Crystal record: CdZrO2I2 (P4mm)

This crystal was modelled from CaZrO2Cl2 (P4mm; itself made from LaOI by substitution) by replacing Ca by Cd, then replacing Cl by I.

Method
The geometry is from PBE+D3(BJ) (our DFT code, 420 eV cutoff) under symmetry constraints. Single-point runs followed with the hybrid r2SCANh (VASP) and r2SCAN (GPAW).

Computing times, on virtual CPUs of a shared Intel Xeon (Granite Rapids) server
Method | k-points | One run
PBE+D3(BJ) (our DFT code) | 7×7×3 | 30 s on 1 CPU
r2SCAN (GPAW) | 7×7×3 | not given
r2SCANh (VASP) | 4×4×2 | not given
One run is the wall time to compute the 6-atom cell from scratch, at fixed geometry with those k-points, plus any analysis of its bands, orbitals and charges, which differs between methods.

A machine-learned potential finds that this structure, once disturbed, distorts and gains at least 76 meV per atom. Spin-orbit coupling is left out of the properties listed below, though the crystal holds I. The formation energy's elemental references include the I2 molecule.

Structure
{"space_group": "P4mm (No. 99)", "abc_angstrom": [3.786, 3.786, 9.058], "angles": [90, 90, 90], "sites": [["O", "2c", 0, 0.5, 0.9828], ["I", "1b", 0.5, 0.5, 0.6729], ["I", "1a", 0, 0, 0.3241], ["Cd", "1b", 0.5, 0.5, 0.1461], ["Zr", "1a", 0, 0, 0.8914]]}

Properties
Property | Method and value
Band gap (eV) | PBE+D3(BJ) gives 0.57, r2SCANh gives 1.55, r2SCAN gives 1.00
Formation energy (eV/atom) | PBE+D3(BJ) gives −1.830
Volume per atom (Å³) | PBE+D3(BJ) gives 21.64
Harmonic-mean electron mass (m_e) | PBE+D3(BJ) gives 0.339

In PBE+D3(BJ) the gap is indirect; the valence edge is mainly I p; the conduction edge is mainly Cd s. Local-orbital vdW-DF-cx in the program SIESTA has no result, as it relaxes the parent to another structure. The machine-learned potential MACE-MPA-0+D3(BJ) has no result, as it relaxes the parent to another structure.

Stability
At 0 K, PBE+D3(BJ) finds it unstable against strain.